Relaxed structures: Hf3AuCu2Zn3

In Hf3AuCu2Zn3, every Au atom was replaced by Pd, Ag or Pt. Each began in the structure of Hf3AuCu2Zn3, and the atoms and the lattice relaxed within its symmetry.

Hf3AuCu2Zn3 (P-62m), relaxed in TM (VASP):
{"group": "P-62m", "cell": {"a": 6.933, "c": 3.471}, "sites": [["Au", "1a", 0, 0, 0], ["Cu", "2d", "1/3", "2/3", 0.5], ["Hf", "3f", 0, 0.5937, 0], ["Zn", "3g", 0, 0.2778, 0.5]]}

Hf3PdCu2Zn3 (P-62m), relaxed in r2SCAN (GPAW) (doubtful: it relaxed to a cell whose proportions differ from the given one's by over 8%):
{"group": "P-62m", "cell": {"a": 6.9, "c": 3.522}, "sites": [["Cu", "2d", "1/3", "2/3", 0.5], ["Hf", "3f", 0, 0.596, 0], ["Pd", "1a", 0, 0, 0], ["Zn", "3g", 0, 0.2722, 0.5]]}

Hf3AgCu2Zn3 (P-62m), unstable to distortion according to a learned potential, relaxed in r2SCAN (GPAW):
{"group": "P-62m", "cell": {"a": 6.964, "c": 3.511}, "sites": [["Ag", "1a", 0, 0, 0], ["Cu", "2d", "1/3", "2/3", 0.5], ["Hf", "3f", 0, 0.588, 0], ["Zn", "3g", 0, 0.2747, 0.5]]}

Hf3PtCu2Zn3 (P-62m), relaxed in TM (VASP):
{"group": "P-62m", "cell": {"a": 6.822, "c": 3.54}, "sites": [["Cu", "2d", "1/3", "2/3", 0.5], ["Hf", "3f", 0, 0.597, 0], ["Pt", "1a", 0, 0, 0], ["Zn", "3g", 0, 0.2717, 0.5]]}

Hf3PtCu2Zn3 (P-62m), relaxed in r2SCAN (GPAW):
{"group": "P-62m", "cell": {"a": 6.864, "c": 3.581}, "sites": [["Cu", "2d", "1/3", "2/3", 0.5], ["Hf", "3f", 0, 0.5974, 0], ["Pt", "1a", 0, 0, 0], ["Zn", "3g", 0, 0.272, 0.5]]}
